Relaxed structures: RbICl6

In RbICl6, one Cl atom in 24 (site 1 of 2) was replaced by F or Br. All runs used one cell of 32 atoms, in which the atoms and the lattice relaxed.

RbICl6 (C2/m), relaxed in PBEsol:
{"group": "C2/m", "cell": {"a": 8.91, "b": 9.148, "c": 7.268, "beta": 117.48}, "sites": [["Cl", "4i", 0.2318, 0, 0.5234], ["Cl", "8j", 0.1235, 0.3112, 0.7787], ["I", "2d", 0, 0.5, 0.5], ["Rb", "2a", 0, 0, 0]]}

F substituting for Cl (site 1 of 2) in RbICl6 (C2/m), 1 in 24, relaxed in PBEsol (doubtful: the cells may differ in a second way, such as a distortion that only some of them made, so their differences needn't come from the stated change):
32
Lattice="0 8.5279 0 8.5407 -4.2639 -7.2025 -10.5035 -4.2639 -5.9756" pbc="T T T"
Rb -2.139 0 -12.868
Cl 3.191 -4.264 -10.15
F -1.088 0 -10.118
I 0.916 0 -10.118
Cl -1.407 -4.264 -10.032
I -3.854 -4.264 -9.709
Cl -6.301 -4.264 -9.391
Cl 5.805 -2.534 -8.497
Cl 5.805 2.534 -8.497
Cl 0.968 -1.718 -8.307
Cl 0.968 1.718 -8.307
Cl -3.569 -2.523 -7.937
Cl -3.569 2.523 -7.937
Cl -8.376 -1.719 -7.671
Cl -8.376 1.719 -7.671
Rb 3.621 0 -6.802
Rb -0.946 -4.264 -6.606
Rb -5.673 0 -6.323
Cl 6.362 -1.721 -5.527
Cl 6.362 1.721 -5.527
Cl 1.673 -2.526 -5.276
Cl 1.673 2.526 -5.276
Cl -3.033 -1.727 -4.895
Cl -3.033 1.727 -4.895
Cl -7.818 -2.536 -4.699
Cl -7.818 2.536 -4.699
Cl 4.37 4.264 -3.713
I 1.907 4.264 -3.473
Cl -0.413 0 -3.195
Cl -0.548 4.264 -3.228
I -2.878 0 -3.09
Cl -5.168 4.264 -3.006

F substituting for Cl (site 1 of 2) in RbICl6 (C2/m), 1 in 24, relaxed in r2SCAN (doubtful: the cells may differ in a second way, such as a distortion that only some of them made, so their differences needn't come from the stated change):
32
Lattice="0 8.5274 0 8.2779 -4.2637 -7.1764 -10.4368 -4.2637 -6.2582" pbc="T T T"
Rb -2.223 0 -13.234
F -1.249 0 -10.319
I 0.736 0 -10.257
Cl -1.477 -4.264 -10.214
Cl 2.908 -4.264 -10.234
I -3.935 -4.264 -9.959
Cl -6.191 0 -9.92
Cl -6.402 -4.264 -9.708
Cl 5.533 -2.532 -8.575
Cl 5.533 2.532 -8.575
Cl 0.723 -1.72 -8.442
Cl 0.723 1.72 -8.442
Cl -3.695 -2.508 -8.182
Cl -3.695 2.508 -8.182
Cl -8.481 -1.728 -7.944
Cl -8.481 1.728 -7.944
Rb 3.488 0 -6.879
Rb -1.087 4.264 -6.703
Rb -5.721 0 -6.505
Cl 6.269 -1.731 -5.497
Cl 6.269 1.731 -5.497
Cl 1.581 -2.521 -5.285
Cl 1.581 2.521 -5.285
Cl -3.043 -1.733 -5.01
Cl -3.043 1.733 -5.01
Cl -7.69 -2.528 -4.873
Cl -7.69 2.528 -4.873
I 1.771 4.264 -3.476
Cl -0.42 0 -3.317
Cl -0.695 4.264 -3.279
I -2.891 0 -3.199
Cl -5.068 4.264 -3.11

Br substituting for Cl (site 1 of 2) in RbICl6 (C2/m), 1 in 24, relaxed in PBEsol (doubtful: the cells may differ in a second way, such as a distortion that only some of them made, so their differences needn't come from the stated change):
32
Lattice="0 8.2417 0 8.8213 -4.1209 -7.3368 -10.7593 -4.1209 -5.9668" pbc="T T T"
Cl 3.456 -4.121 -10.214
I 1.021 0 -10.137
Cl -1.469 -4.121 -9.98
I -3.937 -4.121 -9.803
Br -1.579 0 -9.829
Cl 6.172 -2.397 -8.706
Cl 6.172 2.397 -8.706
Cl 1.278 -1.728 -8.35
Cl 1.278 1.728 -8.35
Cl -3.76 -2.4 -7.995
Cl -3.76 2.4 -7.995
Cl -8.572 -1.727 -7.667
Cl -8.572 1.727 -7.667
Rb 3.991 0 -7.06
Rb -1.02 4.121 -6.615
Rb -5.907 0 -6.271
Cl 6.647 -1.726 -5.632
Cl 6.647 1.726 -5.632
Cl 1.725 -2.4 -5.292
Cl 1.725 2.4 -5.292
Cl -3.172 -1.724 -4.955
Cl -3.172 1.724 -4.955
Cl -8.037 -2.391 -4.597
Cl -8.037 2.391 -4.597
Cl 4.36 0 -3.665
Cl 4.41 4.121 -3.738
Cl -0.461 0 -3.459
I 1.954 4.121 -3.501
I -2.914 0 -3.163
Cl -0.505 4.121 -3.248
Cl -5.326 4.121 -3.072
Rb 0.086 0 -0.097

Br substituting for Cl (site 1 of 2) in RbICl6 (C2/m), 1 in 24, relaxed in r2SCAN (doubtful: it relaxed to a cell whose proportions differ from the given one's by over 8%):
32
Lattice="0 7.6507 0 9.3671 -3.8253 -7.8069 -11.0995 -3.8253 -5.9579" pbc="T T T"
I 1.289 0 -10.543
Cl -1.431 -3.825 -10.305
Br -1.315 0 -10.19
I -3.906 -3.825 -10.088
Cl -6.369 -3.825 -9.881
Cl 6.636 -2.08 -9.242
Cl 6.636 2.08 -9.242
Cl 1.558 -1.751 -8.765
Cl 1.558 1.751 -8.765
Cl -3.71 -2.09 -8.286
Cl -3.71 2.09 -8.286
Cl -8.755 -1.746 -7.837
Cl -8.755 1.746 -7.837
Rb 4.29 0 -7.397
Rb -0.862 -3.825 -6.891
Rb -6.011 0 -6.393
Cl 6.996 -1.745 -5.92
Cl 6.996 1.745 -5.92
Cl 1.909 -2.084 -5.459
Cl 1.909 2.084 -5.459
Cl -3.202 -1.742 -5.01
Cl -3.202 1.742 -5.01
Cl -8.336 -2.079 -4.523
Cl -8.336 2.079 -4.523
Cl 4.589 3.825 -3.906
I 2.124 3.825 -3.672
Cl -0.504 0 -3.487
Cl -0.343 3.825 -3.438
I -2.968 0 -3.224
Cl -5.43 0 -2.962
Cl -5.599 3.825 -3.031
Rb 0.029 0 -0.053
